Relaxed structures: Ti2Nb5Mo

The amount of Ta in Ti2Nb5Mo was varied, by putting it in place of one Nb atom (8-fold site) in cells of 40, 16 and 8 atoms. In each cell the atoms and the lattice relaxed.

Ti2Nb5Mo (I4/mmm), relaxed in PBEsol (our DFT code):
{"group": "I4/mmm", "cell": {"a": 4.559, "c": 13.012}, "sites": [["Mo", "2b", 0, 0, 0.5], ["Nb", "2a", 0, 0, 0], ["Nb", "8g", 0, 0.5, 0.1213], ["Ti", "4e", 0, 0, 0.2499]]}

Ti2Nb5Mo (I4/mmm), relaxed in TM (VASP):
{"group": "I4/mmm", "cell": {"a": 4.587, "c": 13.123}, "sites": [["Mo", "2b", 0, 0, 0.5], ["Nb", "2a", 0, 0, 0], ["Nb", "8g", 0, 0.5, 0.1206], ["Ti", "4e", 0, 0, 0.2495]]}

Ti2Nb5Mo (I4/mmm), relaxed in HSE03+SOC (our DFT code):
{"group": "I4/mmm", "cell": {"a": 4.577, "c": 13.221}, "sites": [["Mo", "2b", 0, 0, 0.5], ["Nb", "2a", 0, 0, 0], ["Nb", "8g", 0, 0.5, 0.1188], ["Ti", "4e", 0, 0, 0.2489]]}

Ti2Nb5Mo (I4/mmm), relaxed in HSE06 (our DFT code):
{"group": "I4/mmm", "cell": {"a": 4.57, "c": 13.241}, "sites": [["Mo", "2b", 0, 0, 0.5], ["Nb", "2a", 0, 0, 0], ["Nb", "8g", 0, 0.5, 0.1184], ["Ti", "4e", 0, 0, 0.2487]]}

Ta substituting for Nb (8-fold site) in Ti2Nb5Mo (I4/mmm), 4% Ta, relaxed in r2SCAN (our DFT code):
{"group": "I4/m", "cell": {"a": 10.294, "c": 13.168}, "sites": [["Mo", "2b", 0, 0, 0.5], ["Mo", "8h", 0.0997, 0.2986, 0], ["Nb", "8g", 0, 0.5, 0.1196], ["Nb", "8h", 0.0995, 0.3001, 0.5], ["Nb", "16i", 0.1001, 0.8005, 0.3801], ["Nb", "16i", 0.1003, 0.7988, 0.1203], ["Ta", "2a", 0, 0, 0], ["Ti", "4e", 0, 0, 0.2473], ["Ti", "16i", 0.0999, 0.3003, 0.2505]]}

Ta substituting for Nb (8-fold site) in Ti2Nb5Mo (I4/mmm), 4% Ta, relaxed in PBEsol (our DFT code):
{"group": "I4/m", "cell": {"a": 10.201, "c": 13.004}, "sites": [["Mo", "2b", 0, 0, 0.5], ["Mo", "8h", 0.0997, 0.2987, 0], ["Nb", "8g", 0, 0.5, 0.1209], ["Nb", "8h", 0.0996, 0.3002, 0.5], ["Nb", "16i", 0.1001, 0.8004, 0.3789], ["Nb", "16i", 0.1003, 0.7989, 0.1215], ["Ta", "2a", 0, 0, 0], ["Ti", "4e", 0, 0, 0.248], ["Ti", "16i", 0.0998, 0.3002, 0.2501]]}

Ta substituting for Nb (8-fold site) in Ti2Nb5Mo (I4/mmm), 4% Ta, relaxed in HSE06 (our DFT code):
{"group": "I4/m", "cell": {"a": 10.235, "c": 13.227}, "sites": [["Mo", "2b", 0, 0, 0.5], ["Mo", "8h", 0.0998, 0.2985, 0], ["Nb", "8g", 0, 0.5, 0.1179], ["Nb", "8h", 0.0995, 0.3001, 0.5], ["Nb", "16i", 0.1, 0.8005, 0.3818], ["Nb", "16i", 0.1004, 0.7981, 0.1186], ["Ta", "2a", 0, 0, 0], ["Ti", "4e", 0, 0, 0.2463], ["Ti", "16i", 0.0997, 0.3007, 0.2512]]}

Ta substituting for Nb (8-fold site) in Ti2Nb5Mo (I4/mmm), 10% Ta, relaxed in r2SCAN (our DFT code):
{"group": "Cmmm", "cell": {"a": 6.539, "b": 13.083, "c": 6.52}, "sites": [["Mo", "2b", 0, 0.5, 0], ["Mo", "2d", 0, 0, 0.5], ["Nb", "2c", 0, 0.5, 0.5], ["Nb", "16r", 0.249, 0.3798, 0.2506], ["Ta", "2a", 0, 0, 0], ["Ti", "4i", 0, 0.2473, 0], ["Ti", "4j", 0, 0.2503, 0.5]]}

Ta substituting for Nb (8-fold site) in Ti2Nb5Mo (I4/mmm), 10% Ta, relaxed in PBEsol (our DFT code):
{"group": "Cmmm", "cell": {"a": 6.483, "b": 12.925, "c": 6.465}, "sites": [["Mo", "2b", 0, 0.5, 0], ["Mo", "2d", 0, 0, 0.5], ["Nb", "2c", 0, 0.5, 0.5], ["Nb", "16r", 0.2491, 0.3787, 0.2506], ["Ta", "2a", 0, 0, 0], ["Ti", "4i", 0, 0.2481, 0], ["Ti", "4j", 0, 0.2496, 0.5]]}

Ta substituting for Nb (8-fold site) in Ti2Nb5Mo (I4/mmm), 10% Ta, relaxed in HSE06 (our DFT code):
{"group": "Cmmm", "cell": {"a": 6.499, "b": 13.146, "c": 6.491}, "sites": [["Mo", "2b", 0, 0.5, 0], ["Mo", "2d", 0, 0, 0.5], ["Nb", "2c", 0, 0.5, 0.5], ["Nb", "16r", 0.2487, 0.3815, 0.2511], ["Ta", "2a", 0, 0, 0], ["Ti", "4i", 0, 0.2463, 0], ["Ti", "4j", 0, 0.2508, 0.5]]}

Ta substituting for Nb (8-fold site) in Ti2Nb5Mo (I4/mmm), 20% Ta, relaxed in r2SCAN (our DFT code):
{"group": "I4/mmm", "cell": {"a": 4.608, "c": 13.154}, "sites": [["Mo", "2b", 0, 0, 0.5], ["Nb", "8g", 0, 0.5, 0.1206], ["Ta", "2a", 0, 0, 0], ["Ti", "4e", 0, 0, 0.247]]}

Ta substituting for Nb (8-fold site) in Ti2Nb5Mo (I4/mmm), 20% Ta, relaxed in PBEsol (our DFT code):
{"group": "I4/mmm", "cell": {"a": 4.566, "c": 13.002}, "sites": [["Mo", "2b", 0, 0, 0.5], ["Nb", "8g", 0, 0.5, 0.1218], ["Ta", "2a", 0, 0, 0], ["Ti", "4e", 0, 0, 0.248]]}

Ta substituting for Nb (8-fold site) in Ti2Nb5Mo (I4/mmm), 20% Ta, relaxed in TM (VASP):
{"group": "I4/mmm", "cell": {"a": 4.596, "c": 13.095}, "sites": [["Mo", "2b", 0, 0, 0.5], ["Nb", "8g", 0, 0.5, 0.1211], ["Ta", "2a", 0, 0, 0], ["Ti", "4e", 0, 0, 0.2477]]}

Ta substituting for Nb (8-fold site) in Ti2Nb5Mo (I4/mmm), 20% Ta, relaxed in HSE03+SOC (our DFT code):
{"group": "I4/mmm", "cell": {"a": 4.591, "c": 13.178}, "sites": [["Mo", "2b", 0, 0, 0.5], ["Nb", "8g", 0, 0.5, 0.1196], ["Ta", "2a", 0, 0, 0], ["Ti", "4e", 0, 0, 0.2465]]}

Ta substituting for Nb (8-fold site) in Ti2Nb5Mo (I4/mmm), 20% Ta, relaxed in HSE06 (our DFT code):
{"group": "I4/mmm", "cell": {"a": 4.59, "c": 13.182}, "sites": [["Mo", "2b", 0, 0, 0.5], ["Nb", "8g", 0, 0.5, 0.1191], ["Ta", "2a", 0, 0, 0], ["Ti", "4e", 0, 0, 0.2463]]}
